Tetragonal Al3P2N from first principles

Al3P2N was built from Al3P2Sb (P-4m2; itself made from AlP by substitution) by replacing Sb by N.

Method
Our DFT code relaxed the cell in r2SCAN, with our DFT code's soft PAW datasets, plane waves to 500 eV, Gaussian smearing of 0.02 eV. A copy was also relaxed with the hybrid HSE06 (our DFT code).

Computing times, on virtual CPUs of a shared AMD EPYC server
Method | k-points | One run
r2SCAN (our DFT code) | 7×7×2 | 26 s on 1 CPU
r2SCAN+D4 (our DFT code) | 7×7×2 | 13 s on 1 CPU
TASK (GPAW) | 7×7×2 | not given
r2SCAN0 (our DFT code) | 4×4×1 | 54 s on 1 CPU
HSE06 (our DFT code) | 4×4×1 | 34 s on 1 CPU
One run is the wall time to compute the 12-atom cell from scratch, at fixed geometry with those k-points, plus any analysis of its bands, orbitals and charges, which differs between methods. Semilocal runs correct the energies, forces and stresses of r2SCAN0 (our DFT code) and HSE06 (our DFT code) for a coarse k-mesh, and a single run's time leaves them out.

An atom moved by 1.2 Å as the cell relaxed, so its bonds may not be those that it was built with. The formation energy's elemental references include orthorhombic P. For the thermal conductivity, force constants were fitted to randomly displaced supercells, with k-meshes of their own, for the phonons' Boltzmann equation with three-phonon, four-phonon and isotope scattering. The crystal is perfect, ordered and at its 0 K volume, and conduction and scattering by electrons are left out. With r2SCAN or PBEsol, half of about 90 measured crystals came within a fifth and nine in ten within a factor of 2, not counting the softest and most anharmonic, for which no value is given. A random alloy can conduct several times less than an ordered one, and tens of times less if its masses differ widely. A learned potential lacks long-range dipole forces, and is typically 10 to 25% from DFT. The HSE06 k-mesh is coarse, which can put its gap about 0.05 eV off.

Structure
The crystal is tetragonal (P-4m2). Its primitive cell in extended XYZ format, in Å:
12
Lattice="3.6465 0 0 0 3.6465 0 0 0 14.8385" pbc="T T T"
Al 0 0 9.073
Al 1.823 1.823 11.952
Al 0 0 0
Al 1.823 1.823 2.887
Al 0 0 5.766
Al 1.823 1.823 7.419
P 0 1.823 10.516
P 1.823 0 13.395
P 0 1.823 1.443
P 1.823 0 4.323
N 0 1.823 6.657
N 1.823 0 8.182

Properties
Property | Method and value
Band gap (eV) | r2SCAN gives 1.82, HSE06 gives 2.20
Formation energy (eV/atom) | r2SCAN gives −0.829, HSE06 gives −0.782
Volume per atom (Å³) | r2SCAN gives 16.44, HSE06 gives 16.38
Mean lattice thermal conductivity at 300 K (W/(m K)) | r2SCAN gives 29.5

In r2SCAN the gap is indirect; the valence edge is mainly P p; the conduction edge is mainly Al p and P s. r2SCAN0 typically makes a semiconductor's gap 0.7 eV too wide. The hybrid r2SCAN0 in our DFT code disagrees on the band gap, giving 3.07 eV.

Stability
At 0 K, r2SCAN finds no imaginary vibration at the zone centre.